Relaxed structures: Mg2Pb3S3Se2

Hydrostatic pressure was applied to Mg2Pb3S3Se2. The atoms and the lattice relaxed at each pressure.

Mg2Pb3S3Se2 (Imm2), unstable to distortion according to a learned potential, relaxed in r2SCAN (VASP):
{"group": "Imm2", "cell": {"a": 4.024, "b": 5.866, "c": 20.687}, "sites": [["Mg", "2a", 0, 0, 0.1998], ["Mg", "2a", 0, 0, 0.9984], ["Pb", "2a", 0, 0, 0.3961], ["Pb", "2a", 0, 0, 0.6046], ["Pb", "2a", 0, 0, 0.8007], ["S", "2b", 0, 0.5, 0.2049], ["S", "2b", 0, 0.5, 0.4193], ["S", "2b", 0, 0.5, 0.7782], ["Se", "2b", 0, 0.5, 0.6006], ["Se", "2b", 0, 0.5, 0.9974]]}

Mg2Pb3S3Se2 (Imm2), at 2 GPa, relaxed in HSE06 (VASP):
{"group": "Imm2", "cell": {"a": 3.979, "b": 5.788, "c": 20.406}, "sites": [["Mg", "2a", 0, 0, 0.1993], ["Mg", "2a", 0, 0, 0.999], ["Pb", "2a", 0, 0, 0.3954], ["Pb", "2a", 0, 0, 0.6047], ["Pb", "2a", 0, 0, 0.8015], ["S", "2b", 0, 0.5, 0.205], ["S", "2b", 0, 0.5, 0.4191], ["S", "2b", 0, 0.5, 0.7784], ["Se", "2b", 0, 0.5, 0.6003], ["Se", "2b", 0, 0.5, 0.9973]]}

Mg2Pb3S3Se2 (Imm2), at 2 GPa, relaxed in PBEsol (VASP):
{"group": "Imm2", "cell": {"a": 3.964, "b": 5.743, "c": 20.191}, "sites": [["Mg", "2a", 0, 0, 0.1989], ["Mg", "2a", 0, 0, 0.9995], ["Pb", "2a", 0, 0, 0.3937], ["Pb", "2a", 0, 0, 0.6049], ["Pb", "2a", 0, 0, 0.8032], ["S", "2b", 0, 0.5, 0.2051], ["S", "2b", 0, 0.5, 0.4179], ["S", "2b", 0, 0.5, 0.7793], ["Se", "2b", 0, 0.5, 0.6], ["Se", "2b", 0, 0.5, 0.9973]]}

Mg2Pb3S3Se2 (Imm2), at 2 GPa, relaxed in r2SCAN (VASP):
{"group": "Imm2", "cell": {"a": 3.982, "b": 5.799, "c": 20.461}, "sites": [["Mg", "2a", 0, 0, 0.1992], ["Mg", "2a", 0, 0, 0.9993], ["Pb", "2a", 0, 0, 0.3949], ["Pb", "2a", 0, 0, 0.6047], ["Pb", "2a", 0, 0, 0.802], ["S", "2b", 0, 0.5, 0.2051], ["S", "2b", 0, 0.5, 0.4194], ["S", "2b", 0, 0.5, 0.7781], ["Se", "2b", 0, 0.5, 0.6003], ["Se", "2b", 0, 0.5, 0.9972]]}

Mg2Pb3S3Se2 (Imm2), at 4 GPa, relaxed in HSE06 (VASP):
{"group": "Imm2", "cell": {"a": 3.942, "b": 5.729, "c": 20.208}, "sites": [["Mg", "2a", 0, 0, 0.1987], ["Mg", "2a", 0, 0, 0.9997], ["Pb", "2a", 0, 0, 0.3944], ["Pb", "2a", 0, 0, 0.6048], ["Pb", "2a", 0, 0, 0.8026], ["S", "2b", 0, 0.5, 0.2051], ["S", "2b", 0, 0.5, 0.4192], ["S", "2b", 0, 0.5, 0.7782], ["Se", "2b", 0, 0.5, 0.6001], ["Se", "2b", 0, 0.5, 0.9972]]}

Mg2Pb3S3Se2 (Imm2), at 4 GPa, relaxed in PBEsol (VASP):
{"group": "Imm2", "cell": {"a": 3.928, "b": 5.686, "c": 20.008}, "sites": [["Mg", "2a", 0, 0, 0.0001], ["Mg", "2a", 0, 0, 0.1983], ["Pb", "2a", 0, 0, 0.3929], ["Pb", "2a", 0, 0, 0.605], ["Pb", "2a", 0, 0, 0.8041], ["S", "2b", 0, 0.5, 0.2053], ["S", "2b", 0, 0.5, 0.4183], ["S", "2b", 0, 0.5, 0.7789], ["Se", "2b", 0, 0.5, 0.5998], ["Se", "2b", 0, 0.5, 0.9972]]}

Mg2Pb3S3Se2 (Imm2), at 4 GPa, relaxed in r2SCAN (VASP):
{"group": "Imm2", "cell": {"a": 3.945, "b": 5.74, "c": 20.268}, "sites": [["Mg", "2a", 0, 0, 0.1986], ["Mg", "2a", 0, 0, 0.9999], ["Pb", "2a", 0, 0, 0.3939], ["Pb", "2a", 0, 0, 0.6047], ["Pb", "2a", 0, 0, 0.8031], ["S", "2b", 0, 0.5, 0.2052], ["S", "2b", 0, 0.5, 0.4195], ["S", "2b", 0, 0.5, 0.7779], ["Se", "2b", 0, 0.5, 0.6001], ["Se", "2b", 0, 0.5, 0.9971]]}

Mg2Pb3S3Se2 (Imm2), at 6 GPa, relaxed in HSE06 (VASP):
{"group": "Imm2", "cell": {"a": 3.91, "b": 5.677, "c": 20.038}, "sites": [["Mg", "2a", 0, 0, 0.0002], ["Mg", "2a", 0, 0, 0.1982], ["Pb", "2a", 0, 0, 0.3936], ["Pb", "2a", 0, 0, 0.6048], ["Pb", "2a", 0, 0, 0.8035], ["S", "2b", 0, 0.5, 0.2053], ["S", "2b", 0, 0.5, 0.4193], ["S", "2b", 0, 0.5, 0.7779], ["Se", "2b", 0, 0.5, 0.5999], ["Se", "2b", 0, 0.5, 0.9971]]}

Mg2Pb3S3Se2 (Imm2), at 6 GPa, relaxed in PBEsol (VASP):
{"group": "Imm2", "cell": {"a": 3.896, "b": 5.636, "c": 19.849}, "sites": [["Mg", "2a", 0, 0, 0.0006], ["Mg", "2a", 0, 0, 0.1978], ["Pb", "2a", 0, 0, 0.3921], ["Pb", "2a", 0, 0, 0.6051], ["Pb", "2a", 0, 0, 0.8049], ["S", "2b", 0, 0.5, 0.2055], ["S", "2b", 0, 0.5, 0.4186], ["S", "2b", 0, 0.5, 0.7785], ["Se", "2b", 0, 0.5, 0.5997], ["Se", "2b", 0, 0.5, 0.9971]]}

Mg2Pb3S3Se2 (Imm2), at 6 GPa, relaxed in r2SCAN (VASP):
{"group": "Imm2", "cell": {"a": 3.912, "b": 5.687, "c": 20.101}, "sites": [["Mg", "2a", 0, 0, 0.0004], ["Mg", "2a", 0, 0, 0.1981], ["Pb", "2a", 0, 0, 0.3931], ["Pb", "2a", 0, 0, 0.6048], ["Pb", "2a", 0, 0, 0.8039], ["S", "2b", 0, 0.5, 0.2054], ["S", "2b", 0, 0.5, 0.4197], ["S", "2b", 0, 0.5, 0.7776], ["Se", "2b", 0, 0.5, 0.5999], ["Se", "2b", 0, 0.5, 0.997]]}

Mg2Pb3S3Se2 (Imm2), at 8 GPa, relaxed in HSE06 (VASP):
{"group": "Imm2", "cell": {"a": 3.88, "b": 5.629, "c": 19.888}, "sites": [["Mg", "2a", 0, 0, 0.0007], ["Mg", "2a", 0, 0, 0.1977], ["Pb", "2a", 0, 0, 0.3928], ["Pb", "2a", 0, 0, 0.6049], ["Pb", "2a", 0, 0, 0.8043], ["S", "2b", 0, 0.5, 0.2055], ["S", "2b", 0, 0.5, 0.4196], ["S", "2b", 0, 0.5, 0.7777], ["Se", "2b", 0, 0.5, 0.5998], ["Se", "2b", 0, 0.5, 0.997]]}

Mg2Pb3S3Se2 (Imm2), at 8 GPa, relaxed in PBEsol (VASP):
{"group": "Imm2", "cell": {"a": 3.866, "b": 5.59, "c": 19.709}, "sites": [["Mg", "2a", 0, 0, 0.0011], ["Mg", "2a", 0, 0, 0.1973], ["Pb", "2a", 0, 0, 0.3915], ["Pb", "2a", 0, 0, 0.6051], ["Pb", "2a", 0, 0, 0.8057], ["S", "2b", 0, 0.5, 0.2057], ["S", "2b", 0, 0.5, 0.419], ["S", "2b", 0, 0.5, 0.7781], ["Se", "2b", 0, 0.5, 0.5996], ["Se", "2b", 0, 0.5, 0.9969]]}

Mg2Pb3S3Se2 (Imm2), at 8 GPa, relaxed in r2SCAN (VASP):
{"group": "Imm2", "cell": {"a": 3.882, "b": 5.64, "c": 19.954}, "sites": [["Mg", "2a", 0, 0, 0.0009], ["Mg", "2a", 0, 0, 0.1976], ["Pb", "2a", 0, 0, 0.3924], ["Pb", "2a", 0, 0, 0.6048], ["Pb", "2a", 0, 0, 0.8047], ["S", "2b", 0, 0.5, 0.2056], ["S", "2b", 0, 0.5, 0.4199], ["S", "2b", 0, 0.5, 0.7773], ["Se", "2b", 0, 0.5, 0.5998], ["Se", "2b", 0, 0.5, 0.9969]]}
